Relaxed structures: Pd5Zn4Al

Films of Pd5Zn4Al with (110) faces were cut to different thicknesses. Each has the bulk's composition, and bare surfaces. The in-plane lattice was held at the bulk's, and all atoms relaxed.

Pd5Zn4Al (P4/mmm), relaxed in r2SCAN:
{"group": "P4/mmm", "cell": {"a": 3.063, "c": 14.904}, "sites": [["Al", "1d", 0.5, 0.5, 0.5], ["Pd", "1a", 0, 0, 0], ["Pd", "2g", 0, 0, 0.2], ["Pd", "2g", 0, 0, 0.4023], ["Zn", "2h", 0.5, 0.5, 0.1], ["Zn", "2h", 0.5, 0.5, 0.299]]}

The (110) surface of Pd5Zn4Al (P4/mmm), 4.4 Å film, relaxed in r2SCAN:
20
Lattice="14.905 0 0 0 4.3311 0 0 0 15.1878" pbc="T T F"
Zn 1.497 0 6.391
Zn 4.464 0 6.411
Zn 10.441 0 6.411
Zn 13.408 0 6.391
Al 7.452 0 6.508
Pd 6.005 2.166 6.586
Pd 8.9 2.166 6.586
Pd 0 2.166 6.668
Pd 2.994 2.166 6.651
Pd 11.911 2.166 6.651
Pd 0 0 8.52
Pd 2.994 0 8.537
Pd 11.911 0 8.537
Pd 6.005 0 8.602
Pd 8.9 0 8.602
Al 7.452 2.166 8.679
Zn 1.497 2.166 8.797
Zn 4.464 2.166 8.777
Zn 10.441 2.166 8.777
Zn 13.408 2.166 8.797

The (110) surface of Pd5Zn4Al (P4/mmm), 4.4 Å film, relaxed in PBEsol:
20
Lattice="14.4272 0 0 0 4.3704 0 0 0 15.1878" pbc="T T F"
Zn 1.449 0 6.361
Zn 4.319 0 6.374
Zn 10.109 0 6.374
Zn 12.978 0 6.361
Al 7.214 0 6.466
Pd 5.8 2.185 6.603
Pd 8.627 2.185 6.603
Pd 0 2.185 6.684
Pd 2.898 2.185 6.67
Pd 11.529 2.185 6.67
Pd 0 0 8.503
Pd 2.898 0 8.518
Pd 11.529 0 8.518
Pd 5.8 0 8.585
Pd 8.627 0 8.585
Al 7.214 2.185 8.721
Zn 1.449 2.185 8.826
Zn 4.319 2.185 8.814
Zn 10.109 2.185 8.814
Zn 12.978 2.185 8.826

The (110) surface of Pd5Zn4Al (P4/mmm), 6.6 Å film, relaxed in r2SCAN:
30
Lattice="14.905 0 0 0 4.3311 0 0 0 17.3755" pbc="T T F"
Zn 4.459 0 6.447
Zn 10.446 0 6.447
Zn 1.495 0 6.466
Al 7.452 0 6.458
Zn 13.41 0 6.466
Pd 0 2.166 6.63
Pd 3.005 2.166 6.635
Pd 6.022 2.166 6.615
Pd 8.883 2.166 6.615
Pd 11.9 2.166 6.635
Pd 0 0 8.688
Pd 2.984 0 8.688
Pd 6 0 8.688
Pd 8.905 0 8.688
Pd 11.921 0 8.688
Zn 1.493 2.166 8.688
Zn 4.486 2.166 8.688
Al 7.452 2.166 8.688
Zn 10.419 2.166 8.688
Zn 13.412 2.166 8.688
Pd 0 2.166 10.745
Pd 3.005 2.166 10.74
Pd 11.9 2.166 10.74
Pd 6.022 2.166 10.76
Pd 8.883 2.166 10.76
Zn 1.495 0 10.909
Zn 4.459 0 10.928
Al 7.452 0 10.918
Zn 10.446 0 10.928
Zn 13.41 0 10.909

The (110) surface of Pd5Zn4Al (P4/mmm), 6.6 Å film, relaxed in PBEsol:
30
Lattice="14.4272 0 0 0 4.3704 0 0 0 17.3755" pbc="T T F"
Zn 1.443 0 6.449
Zn 4.3 0 6.424
Al 7.214 0 6.443
Zn 10.127 0 6.424
Zn 12.984 0 6.449
Pd 0 2.185 6.617
Pd 2.9 2.185 6.62
Pd 5.811 2.185 6.609
Pd 8.616 2.185 6.609
Pd 11.527 2.185 6.62
Pd 0 0 8.688
Pd 2.889 0 8.688
Pd 5.793 0 8.688
Pd 8.634 0 8.688
Pd 11.539 0 8.688
Zn 1.443 2.185 8.688
Zn 4.325 2.185 8.688
Al 7.214 2.185 8.688
Zn 10.103 2.185 8.688
Zn 12.985 2.185 8.688
Pd 0 2.185 10.758
Pd 2.9 2.185 10.755
Pd 5.811 2.185 10.766
Pd 8.616 2.185 10.766
Pd 11.527 2.185 10.755
Zn 1.443 0 10.927
Al 7.214 0 10.933
Zn 12.984 0 10.927
Zn 4.3 0 10.952
Zn 10.127 0 10.952

The (110) surface of Pd5Zn4Al (P4/mmm), 8.8 Å film, relaxed in r2SCAN:
40
Lattice="14.905 0 0 0 4.3311 0 0 0 19.5633" pbc="T T F"
Zn 1.482 0 6.436
Zn 4.442 0 6.439
Zn 10.463 0 6.439
Zn 13.423 0 6.436
Al 7.452 0 6.492
Pd 0 2.166 6.659
Pd 2.983 2.166 6.655
Pd 6.007 2.166 6.667
Pd 8.898 2.166 6.667
Pd 11.922 2.166 6.655
Pd 0 0 8.664
Pd 2.971 0 8.675
Pd 5.987 0 8.724
Pd 8.918 0 8.724
Pd 11.934 0 8.675
Zn 4.437 2.166 8.738
Al 7.452 2.166 8.716
Zn 10.468 2.166 8.738
Zn 1.48 2.166 8.755
Zn 13.425 2.166 8.755
Zn 1.48 0 10.809
Zn 4.437 0 10.826
Al 7.452 0 10.848
Zn 10.468 0 10.826
Zn 13.425 0 10.809
Pd 5.987 2.166 10.84
Pd 8.918 2.166 10.84
Pd 0 2.166 10.9
Pd 2.971 2.166 10.888
Pd 11.934 2.166 10.888
Pd 0 0 12.905
Pd 2.983 0 12.908
Pd 6.007 0 12.897
Pd 8.898 0 12.897
Pd 11.922 0 12.908
Zn 1.482 2.166 13.127
Zn 4.442 2.166 13.124
Al 7.452 2.166 13.072
Zn 10.463 2.166 13.124
Zn 13.423 2.166 13.127

The (110) surface of Pd5Zn4Al (P4/mmm), 8.8 Å film, relaxed in PBEsol:
40
Lattice="14.4272 0 0 0 4.3704 0 0 0 19.5633" pbc="T T F"
Zn 1.433 0 6.384
Zn 4.284 0 6.39
Zn 10.143 0 6.39
Zn 12.994 0 6.384
Al 7.214 0 6.452
Pd 0 2.185 6.65
Pd 2.882 2.185 6.644
Pd 11.546 2.185 6.644
Pd 5.796 2.185 6.65
Pd 8.631 2.185 6.65
Pd 0 0 8.634
Pd 2.879 0 8.647
Pd 11.548 0 8.647
Pd 5.791 0 8.702
Pd 8.636 0 8.702
Zn 4.283 2.185 8.743
Al 7.214 2.185 8.711
Zn 10.144 2.185 8.743
Zn 1.431 2.185 8.764
Zn 12.996 2.185 8.764
Zn 1.431 0 10.799
Zn 4.283 0 10.82
Zn 10.144 0 10.82
Zn 12.996 0 10.799
Al 7.214 0 10.852
Pd 0 2.185 10.93
Pd 2.879 2.185 10.917
Pd 5.791 2.185 10.861
Pd 8.636 2.185 10.861
Pd 11.548 2.185 10.917
Pd 0 0 12.913
Pd 2.882 0 12.919
Pd 5.796 0 12.913
Pd 8.631 0 12.913
Pd 11.546 0 12.919
Al 7.214 2.185 13.111
Zn 1.433 2.185 13.179
Zn 4.284 2.185 13.174
Zn 10.143 2.185 13.174
Zn 12.994 2.185 13.179
